Crystal record: Ti2VCo3Ge3 (Amm2)

Ti2VCo3Ge3 was built from TiCoGe (P-62m) by replacing 33.3% of the Ti by V in an ordered pattern.

How was it computed?
PBEsol: plane-wave DFT (our DFT code), gave the structure
SevenNet-0: machine-learned potential, relaxed for itself

Computing times, on virtual CPUs of a shared AMD EPYC server
Method | k-points | One run
PBEsol (our DFT code) | 6×6×9 | 1.7 min on 1 CPU
MS-PBEl (VASP) | 6×6×9 | not given
r2SCAN (our DFT code) | 6×6×9 | 1.8 min on 1 CPU
SevenNet-0 | n/a | under 1 s on 1 CPU
PBEsol+DMFT (w2dynamics) | 10×6×6 | not given
One run is the wall time to compute the 9-atom cell from scratch, at fixed geometry with those k-points, plus any analysis of its bands, orbitals and charges, which differs between methods. DMFT's k-points and times are for primitive cells, which can have fewer atoms, and one run covers its bands and all the iterations of its loop.

Bulk Ti2VCo3Ge3 was computed with parallel spins. At its relaxed geometry under PBEsol, one antiparallel start ends within 15 meV per magnetic atom, so the true order is left open.

Where are the atoms?
The crystal is orthorhombic (Amm2). Its primitive cell in JSON:
{"lattice_angstrom": [[6.1427, 0.0, 0.0], [-3.0714, 5.2024, 0.0], [0.0, 0.0, 3.6605]], "species": ["V", "Ti", "Ti", "Co", "Co", "Co", "Ge", "Ge", "Ge"], "fractional": [[0.4252, 0.0, 0.0], [0.5706, 0.5754, 0.0], [0.9952, 0.4246, 0.0], [0.7628, 0.0, 0.5], [0.2446, 0.2482, 0.5], [0.9964, 0.7518, 0.5], [0.0118, 0.0, 0.0], [0.3347, 0.6761, 0.5], [0.6586, 0.3239, 0.5]]}

What is known of its stability?
At 0 K, PBEsol finds no imaginary vibration at the zone centre, though SevenNet-0 finds a vibration that is very soft or unstable. Its PBEsol energy of mixing from TiCoGe and VCoGe in the P-62m structure is −6 meV/atom.

What does the calculation predict?
Formation energy (eV/atom): PBEsol gives −0.566, SevenNet-0 gives −0.551
Spin moment per atom (μB): PBEsol gives 0.15
Volume per atom (Å³): PBEsol gives 13.00, SevenNet-0 gives 13.54
Bulk modulus (GPa): PBEsol gives 192, SevenNet-0 gives 166

It has no band gap in PBEsol, and the states at the Fermi level are mainly Co d, V d and Ti d. r2SCAN in our DFT code disagrees on the spin moment per atom, giving 0.32 μB. The hybrid HSE06 in our DFT code has no result, as its electronic state failed the program's own checks. Dynamical mean-field theory (PBEsol+DMFT in w2dynamics; U = 7.3 eV and J = 0.88 eV on Co d; U = 3.7 eV and J = 0.57 eV on Ti d; U = 4.9 eV and J = 0.64 eV on V d) describes the paramagnet at 600 K. Such results depend on U and J. The paramagnet is a Fermi liquid. It has a mass enhancement of 1.6 and unscreened d moments of up to 0.7 μB.